La5ScRh2Zn4 (I4mm)

This crystal was modelled from Y3RhZn2 (P4/mmm) by replacing Y by Sc, then replacing 83.3% of the Sc by La in an ordered pattern.

How was it computed?
r2SCAN: meta-GGA DFT, gave the structure
HISS+SOC: hybrid DFT, relaxed for itself
PBEsol: plane-wave DFT, relaxed for itself

Computing times, on virtual CPUs of a shared AMD EPYC server
Method | k-points | One run
r2SCAN | 6×6×6 | 2.5 min on 1 CPU
PBEsol | 6×6×6 | 97 s on 1 CPU
HISS+SOC | 6×6×6 | 10 min on 16 CPUs
One run is the wall time to compute the 12-atom cell from scratch, at fixed geometry with those k-points, plus any analysis of its bands, orbitals and charges, which differs between methods.

A machine-learned potential finds that this structure, once disturbed, distorts and gains at least 26 meV per atom. HISS+SOC tends to make a metal's bands too wide and its moments too large, so a GGA is often nearer to measurement. HISS is a doubly range-separated hybrid on PBE, with exact exchange only at middle range. The density of states is a broadened average over interpolated bands, and can be 20% or more from the value at the Fermi level itself.

Where are the atoms?
data_La5ScRh2Zn4
_symmetry_space_group_name_H-M 'I4mm'
_symmetry_Int_Tables_number 107
_cell_length_a 5.125
_cell_length_b 5.125
_cell_length_c 21.967
_cell_angle_alpha 90
_cell_angle_beta 90
_cell_angle_gamma 90
loop_
_atom_site_label
_atom_site_fract_x
_atom_site_fract_y
_atom_site_fract_z
Zn1 0 0.5 0.0953
Zn2 0 0.5 0.4157
La1 0 0 0.9976
La2 0 0 0.5096
La3 0 0 0.1732
Sc1 0 0 0.6726
La4 0 0 0.325
La5 0 0 0.8198
Rh1 0 0.5 0.2401

What does the calculation predict?
Property | Method and value
Formation energy (eV/atom) | r2SCAN gives −0.439, PBEsol gives −0.377
Volume per atom (Å³) | r2SCAN gives 24.04, HISS+SOC gives 24.47, PBEsol gives 23.00
Density of states within 0.4 eV of E_F (states/eV per atom) | r2SCAN gives 0.81, HISS+SOC gives 0.65, PBEsol gives 0.89

It has no band gap in r2SCAN. It has none in HISS+SOC either.

What is known of its stability?
At 0 K, r2SCAN finds it unstable, with imaginary vibration at the zone centre (down to 48i cm⁻¹).